Relaxed structures: MgHgSi2P4

In MgHgSi2P4, a fraction x of the Si atoms was replaced by Pb. Every composition used one cell of 8 atoms with 2 of these sites, and the atoms and the lattice relaxed.

MgHgSi2P4 (I-4), relaxed in r2SCAN0 (VASP):
{"group": "I-4", "cell": {"a": 5.64, "c": 10.385}, "sites": [["Hg", "2d", 0, 0.5, 0.75], ["Mg", "2a", 0, 0, 0], ["P", "8g", 0.2061, 0.2532, 0.3769], ["Si", "2b", 0, 0, 0.5], ["Si", "2c", 0, 0.5, 0.25]]}

MgHgSi2P4 (I-4), relaxed in LDA (SIESTA):
{"group": "I-4", "cell": {"a": 5.602, "c": 10.392}, "sites": [["Hg", "2d", 0, 0.5, 0.75], ["Mg", "2a", 0, 0, 0], ["P", "8g", 0.2105, 0.2514, 0.376], ["Si", "2b", 0, 0, 0.5], ["Si", "2c", 0, 0.5, 0.25]]}

MgHgPbSiP4 (I-4), relaxed in PBEsol (our DFT code):
{"group": "I-4", "cell": {"a": 5.748, "c": 11.335}, "sites": [["Hg", "2d", 0, 0.5, 0.75], ["Mg", "2a", 0, 0, 0], ["P", "8g", 0.2197, 0.735, 0.1363], ["Pb", "2b", 0, 0, 0.5], ["Si", "2c", 0, 0.5, 0.25]]}

MgHgPbSiP4 (I-4), relaxed in r2SCAN0 (VASP):
{"group": "I-4", "cell": {"a": 5.749, "c": 11.227}, "sites": [["Hg", "2d", 0, 0.5, 0.75], ["Mg", "2a", 0, 0, 0], ["P", "8g", 0.2198, 0.7312, 0.135], ["Pb", "2b", 0, 0, 0.5], ["Si", "2c", 0, 0.5, 0.25]]}

MgHgPbSiP4 (I-4), relaxed in HSE06 (our DFT code):
{"group": "I-4", "cell": {"a": 5.779, "c": 11.293}, "sites": [["Hg", "2d", 0, 0.5, 0.75], ["Mg", "2a", 0, 0, 0], ["P", "8g", 0.2197, 0.7319, 0.1352], ["Pb", "2b", 0, 0, 0.5], ["Si", "2c", 0, 0.5, 0.25]]}

MgHgPbSiP4 (I-4), relaxed in LDA (SIESTA):
{"group": "I-4", "cell": {"a": 5.69, "c": 11.34}, "sites": [["Hg", "2d", 0, 0.5, 0.75], ["Mg", "2a", 0, 0, 0], ["P", "8g", 0.2202, 0.7382, 0.1368], ["Pb", "2b", 0, 0, 0.5], ["Si", "2c", 0, 0.5, 0.25]]}

MgHgPb2P4 (I-4), relaxed in PBEsol (our DFT code):
{"group": "I-4", "cell": {"a": 5.956, "c": 11.886}, "sites": [["Hg", "2d", 0, 0.5, 0.75], ["Mg", "2a", 0, 0, 0], ["P", "8g", 0.2388, 0.2496, 0.8752], ["Pb", "2b", 0, 0, 0.5], ["Pb", "2c", 0, 0.5, 0.25]]}

MgHgPb2P4 (I-4), relaxed in r2SCAN0 (VASP):
{"group": "I-4", "cell": {"a": 5.943, "c": 11.791}, "sites": [["Hg", "2d", 0, 0.5, 0.75], ["Mg", "2a", 0, 0, 0], ["P", "8g", 0.2439, 0.2479, 0.8759], ["Pb", "2b", 0, 0, 0.5], ["Pb", "2c", 0, 0.5, 0.25]]}

MgHgPb2P4 (I-4), relaxed in HSE06 (our DFT code):
{"group": "I-4", "cell": {"a": 5.978, "c": 11.851}, "sites": [["Hg", "2d", 0, 0.5, 0.75], ["Mg", "2a", 0, 0, 0], ["P", "8g", 0.2431, 0.248, 0.8758], ["Pb", "2b", 0, 0, 0.5], ["Pb", "2c", 0, 0.5, 0.25]]}
